Tetragonal Be2CdHgSe4 from first principles

Be2CdHgSe4 was modelled from Be2CdHgTe4 (I-4; itself made from CdTe by substitution) by replacing Te by Se.

The geometry is from r2SCAN (our DFT code, 500 eV cutoff) under symmetry constraints. Single-point runs followed with the hybrid HSE06 (VASP).

Computing times, on virtual CPUs of a shared AMD EPYC server
Method | k-points | One run
r2SCAN (our DFT code) | 6×6×6 | 76 s on 1 CPU
LAK (VASP) | 6×6×6 | not given
TASK (VASP) | 6×6×6 | not given
HSE06 (VASP) | 3×3×3 | not given
DD-r2SCANH (VASP) | 3×3×3 | not given
One run is the wall time to compute the 8-atom cell from scratch, at fixed geometry with those k-points, plus any analysis of its bands, orbitals and charges, which differs between methods. One run of DD-r2SCANH (VASP) leaves out the run for its permittivity.

Spin-orbit coupling is left out of the properties listed below, though the crystal holds Hg. For the thermal conductivity, force constants were fitted to randomly displaced supercells, with k-meshes of their own, for the phonons' Boltzmann equation with three-phonon, four-phonon and isotope scattering. The crystal is perfect, ordered and at its 0 K volume, and conduction and scattering by electrons are left out. With r2SCAN or PBEsol, half of about 90 measured crystals came within a fifth and nine in ten within a factor of 2, not counting the softest and most anharmonic, for which no value is given. Heat that tunnels between modes is added, by Wigner's formula. A random alloy can conduct several times less than an ordered one, and tens of times less if its masses differ widely. A learned potential lacks long-range dipole forces, and is typically 10 to 25% from DFT.

The crystal is tetragonal (I-4). Its primitive cell in extended XYZ format, in Å:
8
Lattice="-2.8687 2.8687 5.4106 2.8687 -2.8687 5.4106 2.8687 2.8687 -5.4106" pbc="T T T"
Be 0 0 0
Be 2.869 0 2.705
Cd 0 2.869 2.705
Se 1.784 -1.447 4.047
Se 1.085 4.316 -1.363
Se 1.447 1.784 6.774
Se 1.422 1.085 1.363
Hg 0 0 5.411

Method | Band gap (eV) | Formation energy (eV/atom) | Volume per atom (Å³) | Mean lattice thermal conductivity at 300 K (W/(m K))
r2SCAN | 1.71 | −0.697 | 22.26 | 3.03
HSE06 | 2.23 | n/a | n/a | n/a

In r2SCAN the gap is direct; the valence edge is mainly Se p; the conduction edge is mainly Hg s, Se s and Se p.

At 0 K, r2SCAN finds no imaginary vibration at the zone centre.